Relaxed structures: EuH2

Films of EuH2 with (001) faces were cut to different thicknesses. Each has the bulk's composition, and bare surfaces. The in-plane lattice was held at the bulk's, and all atoms relaxed.

The (001) surface of EuH2 (Pnma), 3.5 Å film, spin-polarized, relaxed in PBEsol (VASP):
6
Lattice="5.9327 0 0 0 3.6279 0 0 0 15.5742" pbc="T T F"
H 2.827 2.721 6.684
H 5.141 0.907 7.071
Eu 1.519 0.907 7.215
Eu 4.414 2.721 8.359
H 0.792 2.721 8.503
H 3.106 0.907 8.89

The (001) surface of EuH2 (Pnma), 6.9 Å film, spin-polarized, relaxed in PBEsol (VASP):
12
Lattice="5.9327 0 0 0 3.6279 0 0 0 19.025" pbc="T T F"
H 2.905 2.721 6.785
Eu 1.541 0.907 7.168
H 5.156 0.907 7.177
H 0.867 2.721 8.353
Eu 4.504 2.721 8.493
H 2.825 0.907 9.198
H 5.791 0.907 9.827
Eu 1.538 2.721 10.532
H 3.833 2.721 10.672
H 2.189 0.907 11.848
Eu 4.508 0.907 11.857
H 5.871 2.721 12.24

The (001) surface of EuH2 (Pnma), 10.4 Å film, spin-polarized, relaxed in PBEsol (VASP):
18
Lattice="5.9327 0 0 0 3.6279 0 0 0 22.4758" pbc="T T F"
H 2.884 2.721 6.8
Eu 1.512 0.907 7.136
H 5.122 0.907 7.202
H 0.823 2.721 8.318
Eu 4.476 2.721 8.521
H 2.772 0.907 9.154
H 5.762 0.907 9.899
Eu 1.512 2.721 10.486
H 3.833 2.721 10.722
H 2.1 0.907 11.754
Eu 4.42 0.907 11.99
H 0.17 2.721 12.576
H 3.161 2.721 13.322
Eu 1.456 0.907 13.955
H 5.11 0.907 14.158
H 0.811 2.721 15.274
Eu 4.421 2.721 15.339
H 3.049 0.907 15.676

The (001) surface of EuH2 (Pnma), 13.8 Å film, spin-polarized, relaxed in PBEsol (VASP):
24
Lattice="5.9327 0 0 0 3.6279 0 0 0 25.9265" pbc="T T F"
H 2.899 2.721 6.806
Eu 1.526 0.907 7.134
H 5.135 0.907 7.211
H 0.835 2.721 8.314
Eu 4.49 2.721 8.53
H 2.784 0.907 9.149
H 5.774 0.907 9.912
Eu 1.531 2.721 10.476
H 3.85 2.721 10.737
H 2.132 0.907 11.733
Eu 4.435 0.907 12.01
H 0.205 2.721 12.544
H 3.171 2.721 13.382
Eu 1.469 0.907 13.916
H 5.099 0.907 14.194
H 0.883 2.721 15.19
Eu 4.497 2.721 15.45
H 2.808 0.907 16.015
H 5.75 0.907 16.778
Eu 1.524 2.721 17.396
H 3.801 2.721 17.612
H 2.168 0.907 18.716
Eu 4.492 0.907 18.792
H 5.865 2.721 19.12
